Relaxed structures: VO2

The amount of Pb in VO2 was varied, by putting it in place of one V atom in cells of 24 and 12 atoms. In each cell the atoms and the lattice relaxed.

Pb substituting for V in VO2 (Pnma), 12.5% Pb, spin-polarized, relaxed in r2SCAN:
24
Lattice="-0.516 2.9025 -5.0608 -0.516 -2.9025 -5.0608 -10.2384 0 -1.0284" pbc="T T T"
O -7.47 0.726 -8.687
O -5.388 -0.787 -8.538
V -7.188 -0.873 -7.82
V -4.655 0.726 -7.572
O -3.401 -0.76 -7.125
O -8.603 -0.515 -6.755
O -8.603 1.966 -6.755
O -6.564 -2.177 -6.681
O -0.977 0.726 -6.682
O -5.903 0.726 -6.514
V -10.058 0.726 -6.436
V -2.113 -0.893 -5.816
V -2.113 2.344 -5.816
Pb -9.012 -2.177 -5.105
O -2.853 0.726 -4.81
O -2.804 -2.177 -4.725
O -0.544 -0.571 -4.514
O -0.544 2.022 -4.514
O -7.327 0.726 -3.816
O -4.872 -0.664 -3.477
V -3.627 0.726 -3.246
V -6.672 -0.578 -2.759
O -2.885 -0.691 -2.064
O -0.592 0.726 -1.517

Pb substituting for V in VO2 (Pnma), 12.5% Pb, spin-polarized, relaxed in PBEsol:
24
Lattice="-0.5327 2.8527 -4.9396 -0.5327 -2.8527 -4.9396 -10.1652 0 -1.0449" pbc="T T T"
O -5.36 -0.723 -8.619
O -7.501 0.713 -8.647
V -7.104 -0.791 -7.647
V -4.518 0.713 -7.602
O -3.501 -0.717 -6.867
O -5.97 0.713 -6.65
O -8.504 -0.526 -6.561
O -8.504 1.952 -6.561
O -1.029 0.713 -6.506
V -9.988 0.713 -6.295
V -2.148 -0.85 -5.577
V -2.148 2.276 -5.577
Pb -9.055 -2.14 -4.886
O -2.838 -2.14 -4.457
O -2.814 0.713 -4.541
O -0.57 -0.573 -4.348
O -0.57 1.999 -4.348
O -4.827 -0.703 -3.679
O -7.244 0.713 -3.708
V -3.893 0.713 -3.07
V -6.571 -0.635 -2.708
O -2.968 -0.709 -1.927
O -5.604 0.713 -1.801
O -0.675 0.713 -1.477
